Relaxed structures: TeO2

Biaxial strain was applied to TeO2 in the (100) plane. Positive strain is tensile. The atoms and the rest of the lattice relaxed, so that the only stress is the imposed one.

TeO2 (P212121), -1% biaxial strain in the (100) plane, relaxed in PBE (VASP):
{"group": "P2_12_12_1", "cell": {"a": 4.485, "b": 5.06, "c": 8.732}, "sites": [["O", "4a", 0.1633, 0.7635, 0.283], ["O", "4a", 0.2223, 0.6399, 0.961], ["Te", "4a", 0.1192, 0.9625, 0.1024]]}

TeO2 (P212121), +1% biaxial strain in the (100) plane, relaxed in PBE (VASP):
{"group": "P2_12_12_1", "cell": {"a": 4.469, "b": 5.162, "c": 8.908}, "sites": [["O", "4a", 0.16, 0.7491, 0.2784], ["O", "4a", 0.2161, 0.6442, 0.9585], ["Te", "4a", 0.115, 0.9525, 0.1047]]}

TeO2 (P212121), +2% biaxial strain in the (100) plane, relaxed in PBE (VASP):
{"group": "P2_12_12_1", "cell": {"a": 4.465, "b": 5.214, "c": 8.997}, "sites": [["O", "4a", 0.1584, 0.741, 0.2758], ["O", "4a", 0.2136, 0.6465, 0.9572], ["Te", "4a", 0.1132, 0.9472, 0.106]]}

TeO2 (P212121), +2% biaxial strain in the (100) plane, other dimensions held, relaxed in PBE (VASP):
{"group": "P2_12_12_1", "cell": {"a": 4.476, "b": 5.214, "c": 8.997}, "sites": [["O", "4a", 0.1576, 0.741, 0.2758], ["O", "4a", 0.214, 0.6464, 0.9573], ["Te", "4a", 0.1125, 0.9471, 0.1059]]}
